Orthorhombic Ti3MoPb2 from first principles

This crystal was derived from Ti3MoGa2 (Cmmm) by replacing Ga by Pb.

r2SCAN: meta-GGA DFT (our DFT code), gave the structure
HSE06: hybrid DFT (our DFT code), relaxed for itself
PBEsol: plane-wave DFT (our DFT code), relaxed for itself
SevenNet-l3i5: machine-learned potential, relaxed for itself

Computing times, on virtual CPUs of a shared AMD EPYC server
Method | k-points | One run
r2SCAN (our DFT code) | 9×9×11 | 1.7 min on 1 CPU
PBEsol (our DFT code) | 9×9×11 | 57 s on 1 CPU
r2SCAN-L (VASP) | 9×9×11 | not given
r2SCAN+SOC (our DFT code) | 9×9×11 | 94 s on 2 CPUs
HSE06 (our DFT code) | 7×7×9 | 74 s on 6 CPUs
SevenNet-l3i5 | n/a | under 1 s on 1 CPU
One run is the wall time to compute the 6-atom cell from scratch, at fixed geometry with those k-points, plus any analysis of its bands, orbitals and charges, which differs between methods.

HSE06 tends to make a metal's bands too wide and its moments too large, so a GGA is often nearer to measurement. The density of states is a broadened average over interpolated bands, and can be 20% or more from the value at the Fermi level itself.

Property | Method and value
Formation energy (eV/atom) | r2SCAN gives −0.057, HSE06 gives −0.031, PBEsol gives −0.045, SevenNet-l3i5 gives −0.038
Volume per atom (Å³) | r2SCAN gives 18.56, HSE06 gives 18.30, PBEsol gives 18.11, SevenNet-l3i5 gives 18.78
Bulk modulus (GPa) | r2SCAN gives 125, HSE06 gives 132, PBEsol gives 127, SevenNet-l3i5 gives 88
Density of states at E_F (states/eV per atom) | r2SCAN gives 0.80, HSE06 gives 0.63, PBEsol gives 0.80
Shear modulus (GPa) | r2SCAN gives 50, HSE06 gives 47, PBEsol gives 52, SevenNet-l3i5 gives 21
Debye temperature from elasticity (K) | r2SCAN gives 284, HSE06 gives 275, PBEsol gives 290, SevenNet-l3i5 gives 186
Highest phonon at Γ (cm⁻¹) | HSE06 gives 286, PBEsol gives 284, SevenNet-l3i5 gives 249

It has no band gap in r2SCAN, and the states at the Fermi level are mainly Ti d. It has none in HSE06 either.

At 0 K, PBEsol finds no imaginary vibration at the zone centre.

The crystal is orthorhombic (Cmmm). Its primitive cell in extended XYZ format, in Å:
6
Lattice="2.2714 -6.6275 0 2.2714 6.6275 0 0 0 3.6982" pbc="T T T"
Ti 0 0 0
Ti 2.271 -2.141 0
Ti 2.271 2.141 0
Pb 2.271 -4.527 1.849
Pb 2.271 4.527 1.849
Mo 2.271 0 1.849